Relaxed structures from a DFT study of Cu on As's site in As2Se3 (P21/c)

They can include metastable forms and reference structures, such as a clean host or a free molecule. Learned potentials proposed many of the starting structures, and made any amorphous part.

A periodic cell (As23CuSe36, charge +1, net moment 1 μB), relaxed in r2SCAN+rVV10 with forces of up to 0.15 eV/Å left:
60
Lattice="0 9.9959 0 0.1042 0 12.0943 12.9675 0 0.0064" pbc="T T T"
As 12.443 6.734 0.111
As 3.762 6.774 0.134
As 8.145 6.781 0.134
Se 0.05 8.799 1.16
Se 4.445 8.82 1.16
Se 8.821 8.835 1.156
Se 1.877 1.984 1.437
Se 6.271 2.085 1.502
Se 10.586 2.055 1.557
Se 2.239 5.909 1.822
Se 6.623 5.944 1.848
Se 10.936 5.89 1.853
As 10.376 8.029 2.826
As 1.664 8.052 2.814
As 6.018 8.063 2.829
As 4.821 3.052 3.227
As 0.411 2.832 3.32
As 9.372 3.124 3.44
Se 0.131 0.61 4.215
Se 4.263 0.909 4.187
Se 8.523 0.906 4.181
Se 8.956 7.022 4.547
Se 0.297 7.019 4.555
Se 4.627 7.042 4.552
Cu 10.845 0.725 4.8
Se 2.023 3.753 4.879
Se 6.408 3.815 4.89
Se 10.97 3.144 5.198
As 2.743 1.735 5.921
As 7.027 1.777 5.982
As 1.699 8.283 6.132
As 10.321 8.289 6.13
As 6.033 8.245 6.16
Se 11.055 6.234 7.142
Se 2.415 6.239 7.175
Se 6.698 6.208 7.217
Se 4.176 2.942 7.526
Se 8.484 2.955 7.523
Se 0.162 9.113 7.83
Se 4.557 9.105 7.908
Se 8.855 9.107 7.885
Se 0.351 3.588 8.2
As 3.93 6.997 8.896
As 8.271 6.983 8.886
As 12.585 7.004 8.869
As 2.876 1.775 9.214
As 11.494 2.25 9.233
As 7.117 1.965 9.276
Se 1.866 3.909 10.021
Se 6.558 4.106 10.245
Se 10.753 4.226 10.402
Se 2.498 8.008 10.599
Se 6.864 7.994 10.605
Se 11.138 7.951 10.589
Se 12.775 1.097 10.9
Se 8.783 1.214 10.881
Se 4.37 1.223 10.976
As 5.039 3.31 11.963
As 9.24 3.26 12.045
As 0.409 3.054 12.092

A periodic cell (As23CuSe36, charge +2), relaxed in HSE06:
60
Lattice="0 9.9959 0 0.1042 0 12.0943 12.9675 0 0.0064" pbc="T T T"
As 3.847 6.815 0.077
As 8.188 6.827 0.063
As 12.481 6.755 0.098
Se 8.834 8.834 1.139
Se 0.161 8.789 1.157
Se 4.506 8.82 1.174
Se 1.901 1.994 1.516
Se 10.198 2.101 1.501
Se 6.348 2.008 1.608
Se 6.634 5.953 1.731
Se 10.934 5.913 1.763
Se 2.353 5.951 1.783
As 8.419 2.962 2.84
As 1.736 8.024 2.807
As 6.091 8.03 2.803
As 10.38 7.995 2.79
As 0.596 3.084 3.213
As 4.685 3.063 3.232
Se 4.288 0.93 4.249
Se 8.388 1.032 4.275
Se 12.78 1.097 4.356
Se 0.377 6.981 4.518
Se 9.004 6.985 4.507
Se 4.676 7.101 4.537
Se 2.219 3.812 4.852
Se 6.185 3.958 4.879
Se 11.617 2.51 5.829
As 6.746 1.905 5.94
As 2.749 1.752 5.957
As 10.5 8.115 6.052
As 1.712 8.215 6.139
As 6.048 8.318 6.138
Cu 9.584 1.406 6.487
Se 11.056 6.077 7.137
Se 2.443 6.211 7.195
Se 6.756 6.318 7.194
Se 8.231 3.117 7.509
Se 4.11 2.961 7.585
Se 12.983 3.055 7.703
Se 0.159 8.993 7.819
Se 4.524 9.129 7.838
Se 9.109 9.153 7.759
As 12.602 6.882 8.828
As 8.321 7.102 8.832
As 3.962 7.034 8.864
As 6.954 1.956 9.267
As 11.475 1.961 9.263
As 2.841 1.878 9.359
Se 6.431 4.107 10.209
Se 10.885 4.079 10.237
Se 2.211 3.996 10.308
Se 11.224 7.924 10.543
Se 6.927 8.07 10.543
Se 2.553 8.012 10.577
Se 8.611 1.252 10.848
Se 4.469 1.216 11.021
Se 12.936 1.158 10.982
As 9.215 3.353 11.795
As 0.643 3.21 11.984
As 5.032 3.34 11.98

A periodic cell (As23CuSe36, charge +1, net moment 1 μB), relaxed in HSE06:
60
Lattice="0 9.9959 0 0.1042 0 12.0943 12.9675 0 0.0064" pbc="T T T"
As 3.851 6.787 0.096
As 8.174 6.806 0.095
As 12.49 6.751 0.109
Se 0.167 8.801 1.138
Se 4.501 8.828 1.133
Se 8.841 8.832 1.14
Se 1.863 2.03 1.48
Se 10.465 2.045 1.494
Se 6.216 2.108 1.469
Se 10.946 5.932 1.79
Se 2.351 5.959 1.809
Se 6.65 5.977 1.792
As 1.744 8.049 2.798
As 10.38 8.02 2.806
As 6.072 8.076 2.793
As 0.544 3.099 3.185
As 4.804 3.102 3.164
As 9.234 3.036 3.278
Se 8.494 0.946 4.24
Se 4.292 0.994 4.197
Se 12.706 1.127 4.344
Se 0.373 7.034 4.518
Se 8.997 7.018 4.522
Se 4.683 7.104 4.532
Se 6.359 3.918 4.819
Se 2.105 3.834 4.856
Se 11.568 2.571 5.812
As 2.744 1.783 5.887
As 6.862 1.873 5.896
As 10.462 8.154 6.092
As 6.044 8.313 6.145
As 1.723 8.229 6.155
Cu 9.503 1.457 6.405
Se 11.042 6.1 7.133
Se 2.43 6.203 7.182
Se 6.75 6.294 7.181
Se 4.095 2.961 7.53
Se 8.237 3.115 7.573
Se 12.912 3.092 7.703
Se 0.174 8.991 7.845
Se 9.034 9.113 7.807
Se 4.522 9.097 7.856
As 12.593 6.873 8.826
As 8.302 7.046 8.849
As 3.964 6.989 8.858
As 2.743 1.887 9.247
As 11.393 1.985 9.249
As 6.96 1.951 9.319
Se 2.093 3.984 10.218
Se 6.405 4.078 10.259
Se 10.782 4.068 10.274
Se 11.222 7.902 10.552
Se 2.55 7.954 10.574
Se 6.91 8.019 10.561
Se 12.89 1.147 10.925
Se 4.315 1.187 10.927
Se 8.606 1.221 10.906
As 0.575 3.197 11.936
As 4.892 3.254 11.961
As 9.228 3.274 11.952

A periodic cell (As23CuSe36), relaxed in HSE06:
60
Lattice="0 9.9959 0 0.1042 0 12.0943 12.9675 0 0.0064" pbc="T T T"
As 8.159 6.716 0.147
As 3.817 6.782 0.128
As 12.485 6.816 0.085
Se 8.808 8.737 1.226
Se 4.518 8.801 1.182
Se 0.078 8.858 1.173
Se 1.917 2.048 1.445
Se 6.205 1.964 1.519
Se 10.534 2.092 1.563
Se 6.609 5.893 1.821
Se 11.009 5.889 1.765
Se 2.259 6.009 1.81
As 10.418 7.935 2.832
As 1.679 8.108 2.812
As 6.037 7.976 2.858
As 0.517 3.081 3.124
As 4.831 2.99 3.234
As 9.173 3.043 3.311
Se 12.59 1.099 4.106
Se 4.189 0.906 4.235
Se 8.61 0.93 4.29
Se 0.338 7.08 4.547
Se 9.107 6.794 4.559
Se 4.624 6.993 4.563
Se 2.07 3.814 4.826
Se 6.368 3.736 4.924
Se 10.672 3.915 4.963
As 2.693 1.795 5.913
As 7.057 1.698 5.955
Cu 12.148 2.381 5.95
As 6.047 8.138 6.176
As 10.408 8.089 6.161
As 1.694 8.278 6.175
Se 6.658 6.102 7.247
Se 11.138 6.075 7.237
Se 2.341 6.233 7.211
Se 4.105 2.953 7.521
Se 8.447 2.861 7.579
Se 8.86 8.926 7.827
Se 0.139 9.091 7.839
Se 12.766 3.434 7.864
Se 4.568 9.043 7.866
As 8.256 6.859 8.878
As 3.92 6.966 8.875
As 12.642 6.986 8.897
As 7.05 1.9 9.305
As 2.728 1.997 9.27
As 11.316 2.169 9.294
Se 6.465 4 10.295
Se 2.249 4.1 10.306
Se 10.643 4.155 10.429
Se 6.904 7.898 10.603
Se 2.572 8.005 10.602
Se 11.185 7.981 10.567
Se 4.273 1.17 10.926
Se 12.902 1.301 10.904
Se 8.621 1.16 10.981
As 4.943 3.186 12.002
As 0.668 3.295 11.954
As 9.151 3.211 12.07

A periodic cell (As23CuSe36, charge -1, net moment 1 μB), relaxed in HSE06:
60
Lattice="0 9.9959 0 0.1042 0 12.0943 12.9675 0 0.0064" pbc="T T T"
As 3.764 6.77 0.141
As 12.404 6.756 0.121
As 8.113 6.719 0.152
Se 0.052 8.814 1.141
Se 4.447 8.811 1.162
Se 8.754 8.773 1.169
Se 1.98 2.024 1.417
Se 6.206 1.982 1.488
Se 10.57 1.995 1.52
Se 6.575 5.926 1.849
Se 10.914 5.927 1.84
Se 2.228 5.99 1.836
As 6 8.036 2.833
As 10.319 8.024 2.842
As 1.621 8.104 2.82
As 0.497 2.894 3.134
As 4.836 3.001 3.211
As 9.235 2.972 3.298
Se 12.846 0.83 4.124
Se 4.215 0.918 4.22
Se 8.549 0.864 4.242
Se 8.931 7.034 4.569
Se 0.276 7.07 4.551
Se 4.608 7.053 4.561
Se 2.037 3.779 4.796
Se 6.396 3.753 4.877
Se 10.68 3.779 4.956
As 7.064 1.715 5.923
As 2.695 1.786 5.9
Cu 12.228 2.24 5.86
As 6.01 8.21 6.186
As 10.318 8.22 6.18
As 1.635 8.285 6.166
Se 2.309 6.232 7.184
Se 6.638 6.158 7.22
Se 11.02 6.163 7.185
Se 8.483 2.879 7.528
Se 4.105 2.989 7.489
Se 12.861 3.326 7.796
Se 8.797 9.003 7.897
Se 0.119 9.081 7.872
Se 4.5 9.054 7.884
As 8.219 6.894 8.878
As 3.869 6.959 8.865
As 12.545 6.957 8.868
As 2.717 2.044 9.236
As 11.415 2.134 9.244
As 7.073 1.943 9.258
Se 6.492 4.032 10.277
Se 2.271 4.129 10.319
Se 10.723 4.121 10.396
Se 6.846 7.894 10.61
Se 11.136 7.944 10.587
Se 2.503 7.964 10.601
Se 4.29 1.19 10.867
Se 8.63 1.175 10.93
Se 12.963 1.279 10.902
As 4.948 3.195 11.963
As 9.234 3.188 12.05
As 0.705 3.272 11.964

A periodic cell (As23CuSe36, charge -2), relaxed in HSE06:
60
Lattice="0 9.9959 0 0.1042 0 12.0943 12.9675 0 0.0064" pbc="T T T"
As 8.129 6.716 0.172
As 12.4 6.746 0.152
As 3.756 6.761 0.165
Se 0.045 8.816 1.161
Se 4.44 8.816 1.161
Se 8.775 8.784 1.159
Se 1.991 2.018 1.455
Se 6.176 1.988 1.486
Se 10.54 1.988 1.492
Se 6.589 5.946 1.875
Se 10.922 5.933 1.886
Se 2.227 5.994 1.863
As 1.612 8.123 2.844
As 6.007 8.069 2.831
As 10.323 8.055 2.859
As 0.443 2.766 3.226
As 4.802 2.995 3.218
As 9.13 3.023 3.217
Se 4.201 0.914 4.237
Se 8.515 0.89 4.204
Se 0.062 0.693 4.255
Se 0.286 7.057 4.572
Se 4.63 7.084 4.573
Se 8.892 7.126 4.579
Se 2.017 3.766 4.799
Se 10.519 3.888 4.844
Se 6.376 3.768 4.867
Cu 12.051 2.337 5.705
As 7.061 1.731 5.904
As 2.631 1.771 5.902
As 6.024 8.235 6.211
As 10.329 8.229 6.198
As 1.641 8.277 6.186
Se 11.008 6.146 7.179
Se 2.329 6.213 7.191
Se 6.654 6.17 7.222
Se 8.493 2.893 7.501
Se 4.059 2.992 7.491
Se 12.997 3.152 7.738
Se 0.122 9.048 7.898
Se 4.503 9.05 7.912
Se 8.823 9.005 7.932
As 3.877 6.943 8.877
As 8.235 6.888 8.889
As 12.538 6.913 8.871
As 7.054 1.975 9.226
As 2.647 2.06 9.222
As 11.528 2.059 9.193
Se 6.469 4.046 10.275
Se 10.793 4.056 10.335
Se 2.242 4.128 10.351
Se 2.502 7.942 10.61
Se 6.86 7.883 10.623
Se 11.141 7.917 10.596
Se 4.274 1.199 10.844
Se 8.598 1.184 10.895
Se 13.005 1.236 10.936
As 0.698 3.237 12.01
As 4.91 3.187 11.956
As 9.272 3.188 11.992

A periodic cell (As23CuSe36, charge -1, net moment 1 μB), relaxed in HSE06:
60
Lattice="0 9.9959 0 0.1042 0 12.0943 12.9675 0 0.0064" pbc="T T T"
As 3.763 6.763 0.147
As 12.404 6.756 0.128
As 8.115 6.722 0.156
Se 0.058 8.816 1.144
Se 4.44 8.806 1.166
Se 8.753 8.781 1.167
Se 1.977 2.035 1.421
Se 6.195 1.982 1.49
Se 10.559 2.008 1.521
Se 2.227 5.986 1.844
Se 6.577 5.933 1.855
Se 10.913 5.939 1.852
As 5.998 8.043 2.838
As 10.319 8.043 2.844
As 1.622 8.103 2.826
As 0.499 2.919 3.136
As 4.827 3.004 3.215
As 9.201 2.988 3.279
Se 12.828 0.85 4.107
Se 4.212 0.918 4.224
Se 8.55 0.875 4.241
Se 0.273 7.075 4.559
Se 4.61 7.06 4.569
Se 8.931 7.055 4.573
Se 2.043 3.788 4.796
Se 6.388 3.76 4.879
Se 10.648 3.8 4.939
As 7.057 1.72 5.92
As 2.686 1.79 5.898
Cu 12.139 2.225 5.854
As 6.009 8.218 6.194
As 10.319 8.231 6.189
As 1.637 8.283 6.175
Se 2.31 6.229 7.19
Se 6.645 6.165 7.223
Se 11.01 6.168 7.187
Se 8.482 2.876 7.526
Se 4.099 2.982 7.491
Se 12.843 3.3 7.78
Se 8.797 9.013 7.906
Se 0.121 9.077 7.883
Se 4.496 9.054 7.892
As 8.221 6.902 8.885
As 3.871 6.954 8.869
As 12.542 6.95 8.873
As 2.708 2.036 9.236
As 11.412 2.113 9.249
As 7.065 1.941 9.253
Se 6.482 4.029 10.273
Se 2.253 4.124 10.31
Se 10.724 4.105 10.39
Se 6.841 7.894 10.615
Se 11.137 7.944 10.591
Se 2.502 7.953 10.606
Se 4.282 1.196 10.873
Se 8.621 1.18 10.926
Se 12.961 1.275 10.91
As 4.942 3.201 11.966
As 9.223 3.196 12.046
As 0.694 3.274 11.965

A periodic cell (As23CuSe36, charge +4), relaxed in HSE06:
60
Lattice="0 9.9959 0 0.1042 0 12.0943 12.9675 0 0.0064" pbc="T T T"
As 3.794 6.769 0.13
As 8.163 6.772 0.148
As 12.581 6.868 0.097
Se 4.449 8.779 1.221
Se 8.863 8.745 1.308
Se 12.975 8.865 1.353
Se 6.326 1.944 1.454
Se 10.438 2.342 1.551
Se 1.678 2.038 1.691
Se 11.068 5.826 1.697
Se 6.568 5.9 1.766
Se 2.225 5.952 1.798
As 10.548 7.883 2.755
As 8.708 3.355 2.937
As 1.715 8.016 2.874
As 5.975 7.951 2.873
As 4.836 2.97 3.115
As 0.549 3.311 3.371
Se 4.388 0.886 4.209
Se 8.793 1.321 4.304
Se 10.249 4.578 4.47
Se 9.152 6.656 4.607
Se 0.38 6.936 4.585
Se 4.582 6.96 4.585
Se 6.301 3.898 4.824
Se 12.516 1.518 4.943
Se 2.32 3.814 4.904
Cu 10.307 2.298 5.83
As 2.899 1.728 5.923
As 6.935 1.855 5.858
As 1.728 8.148 6.2
As 6.019 8.113 6.175
As 10.68 8.073 6.311
Se 12.338 2.851 6.814
Se 2.325 6.142 7.311
Se 6.684 6.121 7.31
Se 11.132 6.011 7.365
Se 8.449 2.97 7.46
Se 4.234 2.88 7.594
Se 8.977 8.958 7.792
Se 12.998 9 7.776
Se 4.55 9.005 7.872
As 3.916 6.947 8.933
As 8.302 6.928 8.907
As 12.679 6.947 8.982
As 7.144 1.797 9.233
As 2.844 1.836 9.309
As 11.115 1.646 9.481
Se 10.866 3.96 10.108
Se 6.588 3.918 10.176
Se 2.178 3.895 10.375
Se 11.189 7.944 10.611
Se 2.557 8.033 10.622
Se 6.933 7.977 10.617
Se 8.903 1.157 10.848
Se 4.451 1.088 10.926
Se 12.86 1.069 10.978
As 9.28 3.354 11.832
As 5.064 3.159 11.92
As 0.517 3.164 11.976

A periodic cell (As23CuSe36, charge -4), relaxed in HSE06:
60
Lattice="0 9.9959 0 0.1042 0 12.0943 12.9675 0 0.0064" pbc="T T T"
As 7.921 6.727 0.132
As 12.309 6.795 0.141
As 3.628 6.731 0.167
Se 4.281 8.765 1.223
Se 8.6 8.773 1.174
Se 12.915 8.823 1.247
Se 2.117 1.949 1.456
Se 6.363 1.974 1.474
Se 10.607 1.972 1.487
Se 10.811 5.941 1.846
Se 6.412 5.832 1.859
Se 2.077 5.94 1.85
As 10.16 8.037 2.849
As 5.803 7.926 2.894
As 1.533 8.066 2.892
As 4.987 3.028 3.175
As 9.179 3.014 3.209
As 0.647 2.731 3.262
Se 8.58 0.863 4.202
Se 0.147 0.671 4.278
Se 4.599 0.748 4.537
Se 0.205 7.009 4.623
Se 4.426 6.955 4.612
Se 8.747 7.108 4.575
Se 2.278 3.637 4.806
Se 6.519 3.809 4.777
Se 10.598 3.881 4.815
Cu 12.1 2.319 5.705
As 7.135 1.705 5.926
As 2.884 1.624 5.96
As 5.795 8.333 6.144
As 1.625 8.23 6.196
As 10.092 8.333 6.192
Se 10.817 6.259 7.202
Se 6.359 6.094 7.332
Se 2.241 6.163 7.26
Se 8.666 2.953 7.426
Se 4.205 2.995 7.524
Se 0.119 3.152 7.698
Se 8.452 9.067 7.766
Se 0.072 9.066 7.868
Se 4.312 9.062 7.86
As 7.941 6.833 8.87
As 3.827 6.894 8.914
As 12.405 6.963 8.858
As 7.223 2.078 9.142
As 11.624 2.092 9.175
As 2.816 2.079 9.27
Se 6.616 4.143 10.226
Se 2.321 4.139 10.397
Se 10.927 4.08 10.367
Se 2.396 7.93 10.626
Se 6.643 7.901 10.632
Se 11.048 7.983 10.6
Se 8.734 1.198 10.81
Se 0.13 1.204 10.901
Se 4.442 1.227 10.86
As 0.798 3.174 12.038
As 5.136 3.204 12.006
As 9.359 3.173 11.976

A periodic cell (As23CuSe36, charge +3, net moment 1 μB), relaxed in HSE06:
60
Lattice="0 9.9959 0 0.1042 0 12.0943 12.9675 0 0.0064" pbc="T T T"
As 3.854 6.743 0.13
As 8.237 6.769 0.146
As 12.643 6.819 0.098
Se 4.521 8.778 1.178
Se 0.202 8.855 1.227
Se 8.916 8.766 1.264
Se 6.247 1.942 1.457
Se 10.409 2.367 1.549
Se 1.568 2.054 1.722
Se 11.137 5.88 1.739
Se 2.322 5.939 1.825
Se 6.654 5.917 1.787
As 1.802 8.035 2.849
As 10.601 7.951 2.755
As 6.039 7.982 2.853
As 8.689 3.378 2.979
As 4.764 2.958 3.117
As 0.451 3.317 3.434
Se 4.292 0.884 4.219
Se 8.771 1.326 4.315
Se 9.174 6.77 4.534
Se 10.113 4.585 4.587
Se 0.419 6.987 4.553
Se 4.651 6.993 4.567
Se 6.248 3.876 4.812
Se 2.254 3.845 4.91
Se 12.48 1.484 4.976
As 2.823 1.763 5.933
As 6.913 1.845 5.856
Cu 10.293 2.242 5.937
As 1.773 8.176 6.185
As 6.062 8.153 6.176
As 10.684 8.078 6.29
Se 12.355 2.726 6.962
Se 6.745 6.136 7.244
Se 11.177 6.003 7.296
Se 2.407 6.161 7.267
Se 8.371 2.964 7.488
Se 4.172 2.902 7.603
Se 9.017 8.938 7.812
Se 0.121 8.974 7.806
Se 4.591 9.015 7.885
As 3.979 6.936 8.917
As 8.339 6.889 8.886
As 12.727 6.893 8.946
As 7.066 1.799 9.255
As 2.764 1.87 9.304
As 11.101 1.613 9.434
Se 10.815 3.922 10.064
Se 6.496 3.922 10.197
Se 2.105 3.925 10.381
Se 6.986 7.942 10.599
Se 11.262 7.896 10.593
Se 2.598 7.978 10.612
Se 4.346 1.092 10.933
Se 8.796 1.144 10.867
Se 12.838 1.069 10.95
As 9.244 3.331 11.817
As 4.983 3.156 11.933
As 0.439 3.172 11.973

A periodic cell (As23CuSe36, charge +2), relaxed in DD-RSH-CAM:
60
Lattice="0 9.9959 0 0.1042 0 12.0943 12.9675 0 0.0064" pbc="T T T"
As 3.848 6.816 0.077
As 8.188 6.825 0.07
As 12.48 6.758 0.099
Se 8.834 8.834 1.141
Se 0.161 8.791 1.16
Se 4.505 8.82 1.175
Se 1.911 1.99 1.508
Se 10.185 2.102 1.501
Se 6.337 2.007 1.6
Se 6.632 5.956 1.737
Se 10.936 5.917 1.766
Se 2.354 5.952 1.782
As 8.402 2.973 2.829
As 1.736 8.023 2.808
As 6.088 8.033 2.806
As 10.377 7.996 2.796
As 0.613 3.088 3.205
As 4.674 3.063 3.224
Se 4.28 0.931 4.243
Se 8.37 1.05 4.266
Se 12.789 1.115 4.365
Se 0.376 6.981 4.52
Se 8.999 6.976 4.507
Se 4.676 7.105 4.541
Se 2.23 3.819 4.848
Se 6.172 3.966 4.868
Se 11.667 2.569 5.823
As 6.737 1.918 5.93
As 2.749 1.756 5.954
As 10.483 8.101 6.064
As 1.713 8.213 6.14
As 6.053 8.313 6.145
Cu 9.631 1.378 6.507
Se 11.062 6.067 7.139
Se 2.442 6.211 7.198
Se 6.739 6.298 7.192
Se 8.218 3.12 7.501
Se 4.107 2.965 7.584
Se 13.011 3.074 7.711
Se 0.158 8.992 7.819
Se 4.526 9.127 7.84
Se 9.085 9.105 7.787
As 12.603 6.882 8.831
As 8.307 7.057 8.841
As 3.962 7.034 8.865
As 6.95 1.962 9.26
As 11.491 1.97 9.259
As 2.842 1.876 9.357
Se 6.427 4.11 10.208
Se 10.892 4.081 10.237
Se 2.208 3.995 10.304
Se 11.223 7.924 10.543
Se 6.929 8.057 10.547
Se 2.555 8.014 10.579
Se 8.612 1.253 10.835
Se 4.468 1.216 11.019
Se 12.937 1.155 10.981
As 9.217 3.349 11.787
As 0.647 3.206 11.983
As 5.027 3.341 11.977

A periodic cell (As23CuSe36, charge -1, net moment 1 μB), relaxed in DD-RSH-CAM:
60
Lattice="0 9.9959 0 0.1042 0 12.0943 12.9675 0 0.0064" pbc="T T T"
As 3.765 6.764 0.141
As 12.398 6.754 0.122
As 8.112 6.719 0.153
Se 0.067 8.809 1.135
Se 4.444 8.806 1.163
Se 8.75 8.777 1.163
Se 2.003 2.022 1.414
Se 6.206 1.977 1.492
Se 10.561 1.978 1.521
Se 10.914 5.933 1.847
Se 2.234 5.972 1.837
Se 6.577 5.928 1.853
As 6.002 8.039 2.833
As 10.315 8.04 2.839
As 1.629 8.09 2.816
As 0.5 2.866 3.118
As 4.846 3.006 3.214
As 9.204 2.985 3.272
Se 12.873 0.787 4.105
Se 4.213 0.925 4.221
Se 8.581 0.873 4.264
Se 4.614 7.047 4.56
Se 0.28 7.062 4.552
Se 8.912 7.074 4.562
Se 1.997 3.761 4.814
Se 6.404 3.754 4.881
Se 10.636 3.822 4.91
Cu 12.143 2.237 5.838
As 7.073 1.714 5.925
As 2.698 1.772 5.909
As 6.012 8.214 6.183
As 10.301 8.245 6.176
As 1.652 8.281 6.155
Se 2.308 6.23 7.187
Se 6.642 6.165 7.22
Se 11.009 6.191 7.183
Se 8.494 2.884 7.524
Se 4.104 2.989 7.488
Se 12.873 3.293 7.818
Se 4.499 9.047 7.884
Se 8.786 9.012 7.906
Se 0.138 9.089 7.863
As 8.218 6.9 8.885
As 3.871 6.954 8.867
As 12.534 6.974 8.87
As 2.716 2.04 9.236
As 7.084 1.945 9.255
As 11.423 2.115 9.27
Se 6.494 4.031 10.275
Se 2.282 4.125 10.325
Se 10.726 4.112 10.393
Se 6.841 7.898 10.614
Se 2.507 7.961 10.602
Se 11.134 7.964 10.593
Se 4.297 1.195 10.866
Se 8.634 1.176 10.928
Se 12.975 1.272 10.923
As 4.952 3.199 11.966
As 0.715 3.274 11.972
As 9.241 3.186 12.056

A periodic cell (As23CuSe36, charge -2), relaxed in DD-RSH-CAM:
60
Lattice="0 9.9959 0 0.1042 0 12.0943 12.9675 0 0.0064" pbc="T T T"
As 12.401 6.743 0.146
As 8.128 6.717 0.171
As 3.754 6.758 0.166
Se 0.044 8.812 1.159
Se 4.438 8.815 1.16
Se 8.772 8.785 1.159
Se 2.006 2.014 1.45
Se 6.177 1.978 1.487
Se 10.526 1.981 1.497
Se 6.589 5.947 1.875
Se 10.925 5.938 1.884
Se 2.224 5.99 1.863
As 1.613 8.129 2.845
As 6.005 8.071 2.832
As 10.325 8.061 2.857
As 0.454 2.757 3.207
As 4.803 2.998 3.213
As 9.112 3.033 3.212
Se 0.077 0.679 4.226
Se 4.204 0.921 4.24
Se 8.534 0.895 4.221
Se 0.29 7.053 4.572
Se 4.63 7.079 4.572
Se 8.889 7.137 4.574
Se 2.005 3.758 4.803
Se 10.502 3.898 4.825
Se 6.371 3.77 4.867
Cu 12.016 2.3 5.726
As 7.064 1.736 5.904
As 2.63 1.768 5.907
As 6.021 8.235 6.21
As 10.326 8.232 6.194
As 1.647 8.28 6.181
Se 11.004 6.148 7.178
Se 2.325 6.214 7.191
Se 6.654 6.17 7.223
Se 8.496 2.895 7.502
Se 4.057 2.994 7.494
Se 12.992 3.168 7.757
Se 0.121 9.04 7.893
Se 4.502 9.047 7.914
Se 8.822 9.002 7.933
As 3.875 6.94 8.878
As 8.234 6.886 8.893
As 12.535 6.909 8.873
As 7.058 1.97 9.224
As 2.645 2.06 9.224
As 11.53 2.067 9.203
Se 6.477 4.047 10.271
Se 10.793 4.07 10.338
Se 2.259 4.127 10.366
Se 2.502 7.943 10.61
Se 6.859 7.887 10.624
Se 11.142 7.925 10.594
Se 4.277 1.201 10.842
Se 8.602 1.18 10.891
Se 13.008 1.241 10.945
As 0.706 3.244 12.015
As 4.921 3.186 11.954
As 9.274 3.184 11.99

A periodic cell (As23CuSe36, charge -1, net moment 1 μB), relaxed in DD-RSH-CAM:
60
Lattice="0 9.9959 0 0.1042 0 12.0943 12.9675 0 0.0064" pbc="T T T"
As 3.765 6.761 0.148
As 12.397 6.754 0.129
As 8.113 6.723 0.159
Se 0.07 8.807 1.141
Se 4.438 8.806 1.165
Se 8.748 8.784 1.164
Se 1.993 2.029 1.419
Se 6.197 1.98 1.488
Se 10.552 1.989 1.518
Se 2.232 5.974 1.845
Se 6.579 5.933 1.861
Se 10.913 5.944 1.858
As 5.999 8.046 2.836
As 1.631 8.091 2.825
As 10.313 8.053 2.842
As 0.501 2.887 3.125
As 4.836 3.009 3.212
As 9.183 2.988 3.264
Se 12.861 0.809 4.105
Se 4.208 0.928 4.222
Se 8.563 0.875 4.251
Se 0.277 7.068 4.559
Se 4.614 7.055 4.566
Se 8.907 7.096 4.568
Se 2.008 3.772 4.814
Se 6.398 3.757 4.879
Se 10.599 3.855 4.903
Cu 12.069 2.24 5.824
As 7.066 1.717 5.922
As 2.689 1.778 5.908
As 6.01 8.222 6.192
As 1.649 8.28 6.166
As 10.304 8.251 6.185
Se 2.309 6.227 7.192
Se 6.646 6.17 7.222
Se 11.003 6.193 7.187
Se 8.487 2.884 7.523
Se 4.097 2.986 7.492
Se 12.861 3.266 7.797
Se 4.497 9.049 7.895
Se 8.788 9.017 7.916
Se 0.139 9.085 7.877
As 8.218 6.902 8.89
As 3.871 6.952 8.872
As 12.532 6.968 8.873
As 2.71 2.037 9.24
As 7.075 1.945 9.254
As 11.42 2.099 9.268
Se 6.486 4.033 10.271
Se 2.267 4.125 10.32
Se 10.73 4.105 10.382
Se 6.839 7.898 10.619
Se 2.505 7.954 10.608
Se 11.134 7.959 10.597
Se 4.288 1.193 10.871
Se 8.623 1.175 10.927
Se 12.97 1.264 10.926
As 4.945 3.201 11.962
As 9.238 3.188 12.044
As 0.706 3.271 11.968

A periodic cell (As23CuSe36, charge +4), relaxed in DD-RSH-CAM:
60
Lattice="0 9.9959 0 0.1042 0 12.0943 12.9675 0 0.0064" pbc="T T T"
As 3.801 6.782 0.131
As 8.157 6.755 0.145
As 12.595 6.869 0.094
Se 4.434 8.794 1.233
Se 8.872 8.735 1.289
Se 12.958 8.854 1.387
Se 6.321 1.957 1.464
Se 1.708 2.034 1.647
Se 10.429 2.314 1.568
Se 11.078 5.808 1.691
Se 2.226 5.945 1.786
Se 6.558 5.908 1.767
As 10.553 7.873 2.729
As 1.728 8.001 2.881
As 5.979 7.965 2.866
As 8.719 3.332 2.97
As 4.833 2.988 3.132
As 0.562 3.274 3.348
Se 4.392 0.894 4.214
Se 8.735 1.269 4.285
Se 10.279 4.589 4.467
Se 9.178 6.651 4.618
Se 0.388 6.933 4.594
Se 4.592 6.977 4.583
Se 6.305 3.901 4.834
Se 12.626 1.457 4.853
Se 2.336 3.826 4.881
Cu 10.306 2.187 5.819
As 2.893 1.749 5.918
As 6.927 1.851 5.864
As 6.015 8.127 6.185
As 1.739 8.152 6.2
As 10.7 8.093 6.33
Se 12.373 2.829 6.687
Se 2.33 6.144 7.311
Se 6.686 6.132 7.309
Se 11.158 6.025 7.365
Se 8.432 2.963 7.474
Se 4.217 2.879 7.616
Se 8.978 8.969 7.802
Se 13.003 9.009 7.775
Se 4.544 9.019 7.878
As 8.316 6.926 8.899
As 3.919 6.951 8.932
As 12.697 6.952 8.985
As 7.12 1.832 9.228
As 2.819 1.833 9.318
As 11.072 1.695 9.5
Se 10.828 4.006 10.143
Se 6.568 3.932 10.201
Se 2.148 3.898 10.356
Se 11.2 7.942 10.614
Se 2.561 8.042 10.623
Se 6.94 7.967 10.613
Se 8.918 1.167 10.828
Se 4.419 1.087 10.947
Se 12.799 1.089 11.027
As 5.037 3.157 11.933
As 9.267 3.35 11.87
As 0.51 3.184 11.988
